Computed properties of LaMnFePb2 (I-4m2)

LaMnFePb2 was built from LaMnFeSi2 (I-4m2) by replacing Si by Pb.

How was it computed?
We optimised the atoms and lattice with plane-wave r2SCAN in our DFT code, keeping the symmetry. For comparison we relaxed it with the hybrid HSE06 (our DFT code) and PBEsol (our DFT code).

Computing times, on virtual CPUs of a shared Intel Xeon server
Method | k-points | One run
r2SCAN (our DFT code) | 9×9×9 | 3.2 min on 4 CPUs
PBEsol (our DFT code) | 9×9×9 | 1.8 min on 4 CPUs
LAK (VASP) | 9×9×9 | not given
MS1 (VASP) | 9×9×9 | not given
HSE06 (our DFT code) | 7×7×7 | 3.6 min on 8 CPUs
HSE03 (our DFT code) | 7×7×7 | 3.5 min on 8 CPUs
PBEsol+DMFT (w2dynamics) | 8×8×8 | not given
One run is the wall time to compute the 5-atom cell from scratch, at fixed geometry with those k-points, plus any analysis of its bands, orbitals and charges, which differs between methods. DMFT's k-points and times are for primitive cells, which can have fewer atoms, and one run covers its bands and all the iterations of its loop.

A machine-learned potential finds that this structure, once disturbed, distorts and gains at least 61 meV per atom. r2SCAN tends to overstate a metal's moments. The formation energy's elemental references include antiferromagnetic fcc Mn. HSE06 tends to make a metal's bands too wide and its moments too large, so a GGA is often nearer to measurement. The density of states is a broadened average over interpolated bands, and can be 20% or more from the value at the Fermi level itself. Bulk LaMnFePb2 was computed with parallel spins. At its relaxed geometry under PBEsol, the lower of two antiparallel starts ends about 20 meV per magnetic atom lower, so the moment, gap and stability given are not the ground state's.

Where are the atoms?
The crystal is tetragonal (I-4m2). Its primitive cell in POSCAR format:
LaMnFePb2
1.0
0 -4.4586 0
-4.4586 0 0
2.2293 -2.2293 -6.2015
Pb Mn Fe La
2 1 1 1
Direct
0.3785 0.6215 0.243
0.6215 0.3785 0.757
0.25 0.25 0.5
0.75 0.75 0.5
0 0 0

What does the calculation predict?
Formation energy (eV/atom): r2SCAN gives −0.115, HSE06 gives −0.199, PBEsol gives 0.121
Spin moment per atom (μB): r2SCAN gives 1.37, HSE06 gives 1.47, PBEsol gives 1.18
Volume per atom (Å³): r2SCAN gives 24.66, HSE06 gives 25.41, PBEsol gives 22.95
Density of states at E_F (states/eV per atom): r2SCAN gives 0.55, HSE06 gives 0.36, PBEsol gives 1.02

It has no band gap in r2SCAN. It has none in HSE06 or HSE03 either. Dynamical mean-field theory (PBEsol+DMFT in w2dynamics; U = 6.6 eV and J = 0.82 eV on Fe d; U = 6 eV and J = 0.76 eV on Mn d; no 4f states) describes the paramagnet at 600 K. Such results depend on U and J. The paramagnet is a metal whose carriers scatter strongly off the large moments of Mn and Fe, so no mass enhancement is given. It has unscreened d moments of up to 3.7 μB.

What is known of its stability?
At 0 K, r2SCAN finds it unstable in this magnetic order.